Relaxed structures: ScRu

Biaxial strain was applied to ScRu in the (001) plane. Positive strain is tensile. The atoms and the rest of the lattice relaxed, so that the only stress is the imposed one.

ScRu (Pm-3m), -1% biaxial strain in the (001) plane, relaxed in PBEsol (our DFT code):
{"group": "P4/mmm", "cell": {"a": 3.135, "c": 3.194}, "sites": [["Ru", "1a", 0, 0, 0], ["Sc", "1d", 0.5, 0.5, 0.5]]}

ScRu (Pm-3m), -1% biaxial strain in the (001) plane, relaxed in LDA (VASP):
{"group": "P4/mmm", "cell": {"a": 3.108, "c": 3.167}, "sites": [["Ru", "1a", 0, 0, 0], ["Sc", "1d", 0.5, 0.5, 0.5]]}

ScRu (Pm-3m), -1% biaxial strain in the (001) plane, relaxed in r2SCAN (our DFT code):
{"group": "P4/mmm", "cell": {"a": 3.161, "c": 3.219}, "sites": [["Ru", "1a", 0, 0, 0], ["Sc", "1d", 0.5, 0.5, 0.5]]}

ScRu (Pm-3m), -1% biaxial strain in the (001) plane, relaxed in PBE (CP2K):
{"group": "P4/mmm", "cell": {"a": 3.183, "c": 3.241}, "sites": [["Ru", "1a", 0, 0, 0], ["Sc", "1d", 0.5, 0.5, 0.5]]}

ScRu (Pm-3m), -0.5% biaxial strain in the (001) plane, relaxed in PBEsol (our DFT code):
{"group": "P4/mmm", "cell": {"a": 3.151, "c": 3.18}, "sites": [["Ru", "1a", 0, 0, 0], ["Sc", "1d", 0.5, 0.5, 0.5]]}

ScRu (Pm-3m), -0.5% biaxial strain in the (001) plane, relaxed in LDA (VASP):
{"group": "P4/mmm", "cell": {"a": 3.124, "c": 3.153}, "sites": [["Ru", "1a", 0, 0, 0], ["Sc", "1d", 0.5, 0.5, 0.5]]}

ScRu (Pm-3m), -0.5% biaxial strain in the (001) plane, relaxed in r2SCAN (our DFT code):
{"group": "P4/mmm", "cell": {"a": 3.177, "c": 3.206}, "sites": [["Ru", "1a", 0, 0, 0], ["Sc", "1d", 0.5, 0.5, 0.5]]}

ScRu (Pm-3m), -0.5% biaxial strain in the (001) plane, relaxed in PBE (CP2K):
{"group": "P4/mmm", "cell": {"a": 3.199, "c": 3.228}, "sites": [["Ru", "1a", 0, 0, 0], ["Sc", "1d", 0.5, 0.5, 0.5]]}

ScRu (Pm-3m), +0.5% biaxial strain in the (001) plane, relaxed in PBEsol (our DFT code):
{"group": "P4/mmm", "cell": {"a": 3.183, "c": 3.154}, "sites": [["Ru", "1a", 0, 0, 0], ["Sc", "1d", 0.5, 0.5, 0.5]]}

ScRu (Pm-3m), +0.5% biaxial strain in the (001) plane, relaxed in LDA (VASP):
{"group": "P4/mmm", "cell": {"a": 3.155, "c": 3.126}, "sites": [["Ru", "1a", 0, 0, 0], ["Sc", "1d", 0.5, 0.5, 0.5]]}

ScRu (Pm-3m), +0.5% biaxial strain in the (001) plane, relaxed in r2SCAN (our DFT code):
{"group": "P4/mmm", "cell": {"a": 3.209, "c": 3.181}, "sites": [["Ru", "1a", 0, 0, 0], ["Sc", "1d", 0.5, 0.5, 0.5]]}

ScRu (Pm-3m), +0.5% biaxial strain in the (001) plane, relaxed in PBE (CP2K):
{"group": "P4/mmm", "cell": {"a": 3.231, "c": 3.202}, "sites": [["Ru", "1a", 0, 0, 0], ["Sc", "1d", 0.5, 0.5, 0.5]]}

ScRu (Pm-3m), +1% biaxial strain in the (001) plane, relaxed in PBEsol (our DFT code):
{"group": "P4/mmm", "cell": {"a": 3.198, "c": 3.141}, "sites": [["Ru", "1a", 0, 0, 0], ["Sc", "1d", 0.5, 0.5, 0.5]]}

ScRu (Pm-3m), +1% biaxial strain in the (001) plane, relaxed in LDA (VASP):
{"group": "P4/mmm", "cell": {"a": 3.171, "c": 3.113}, "sites": [["Ru", "1a", 0, 0, 0], ["Sc", "1d", 0.5, 0.5, 0.5]]}

ScRu (Pm-3m), +1% biaxial strain in the (001) plane, relaxed in r2SCAN (our DFT code):
{"group": "P4/mmm", "cell": {"a": 3.225, "c": 3.169}, "sites": [["Ru", "1a", 0, 0, 0], ["Sc", "1d", 0.5, 0.5, 0.5]]}

ScRu (Pm-3m), +1% biaxial strain in the (001) plane, relaxed in PBE (CP2K):
{"group": "P4/mmm", "cell": {"a": 3.247, "c": 3.19}, "sites": [["Ru", "1a", 0, 0, 0], ["Sc", "1d", 0.5, 0.5, 0.5]]}

ScRu (Pm-3m), +1% biaxial strain in the (001) plane, other dimensions held, relaxed in PBEsol (our DFT code):
{"group": "P4/mmm", "cell": {"a": 3.198, "c": 3.167}, "sites": [["Ru", "1a", 0, 0, 0], ["Sc", "1d", 0.5, 0.5, 0.5]]}

ScRu (Pm-3m), +1% biaxial strain in the (001) plane, other dimensions held, relaxed in LDA (VASP):
{"group": "P4/mmm", "cell": {"a": 3.171, "c": 3.139}, "sites": [["Ru", "1a", 0, 0, 0], ["Sc", "1d", 0.5, 0.5, 0.5]]}

ScRu (Pm-3m), +1% biaxial strain in the (001) plane, other dimensions held, relaxed in r2SCAN (our DFT code):
{"group": "P4/mmm", "cell": {"a": 3.225, "c": 3.193}, "sites": [["Ru", "1a", 0, 0, 0], ["Sc", "1d", 0.5, 0.5, 0.5]]}

ScRu (Pm-3m), +1% biaxial strain in the (001) plane, other dimensions held, relaxed in PBE (CP2K):
{"group": "P4/mmm", "cell": {"a": 3.247, "c": 3.215}, "sites": [["Ru", "1a", 0, 0, 0], ["Sc", "1d", 0.5, 0.5, 0.5]]}
